Relaxed structures: BiInO3

In BiInO3, a fraction x of the In atoms was replaced by Ga. Every composition used one cell of 10 atoms with 2 of these sites, and the atoms and the lattice relaxed.

BiInO3 (R32), relaxed in PBE (VASP):
{"group": "R32", "cell": {"a": 5.853, "c": 15.36}, "sites": [["Bi", "6c", 0, 0, 0.1086], ["In", "6c", 0, 0, 0.394], ["O", "9d", 0, 0.3183, 0], ["O", "9e", 0, 0.7245, 0.5]]}
